Relaxed structures: FeOCl

A uniaxial stress strained FeOCl along [100]. Positive strain is tensile. The atoms and the rest of the lattice relaxed, so that the only stress is the imposed one.

FeOCl (P2/c), -0.5% uniaxial strain along [100], spin-polarized, relaxed in rVV10:
{"group": "P2/c", "cell": {"a": 3.393, "b": 7.811, "c": 4.952, "beta": 132.26}, "sites": [["Cl", "2e", 0, 0.3364, 0.25], ["Fe", "2f", 0.5, 0.1248, 0.25], ["O", "2e", 0, 0.0541, 0.75]]}

FeOCl (P2/c), -1% uniaxial strain along [100], spin-polarized, relaxed in rVV10:
{"group": "P2/c", "cell": {"a": 3.376, "b": 7.825, "c": 4.945, "beta": 132.06}, "sites": [["Cl", "2e", 0, 0.3364, 0.25], ["Fe", "2f", 0.5, 0.1244, 0.25], ["O", "2e", 0, 0.0541, 0.75]]}

FeOCl (P2/c), -1.5% uniaxial strain along [100], spin-polarized, relaxed in rVV10:
{"group": "P2/c", "cell": {"a": 3.359, "b": 7.839, "c": 4.939, "beta": 131.86}, "sites": [["Cl", "2e", 0, 0.3365, 0.25], ["Fe", "2f", 0.5, 0.1241, 0.25], ["O", "2e", 0, 0.054, 0.75]]}

FeOCl (P2/c), -1.5% uniaxial strain along [100], other dimensions held, spin-polarized, relaxed in rVV10:
{"group": "P2/c", "cell": {"a": 3.359, "b": 7.796, "c": 4.925, "beta": 132.03}, "sites": [["Cl", "2e", 0, 0.3384, 0.25], ["Fe", "2f", 0.5, 0.1256, 0.25], ["O", "2e", 0, 0.0547, 0.75]]}
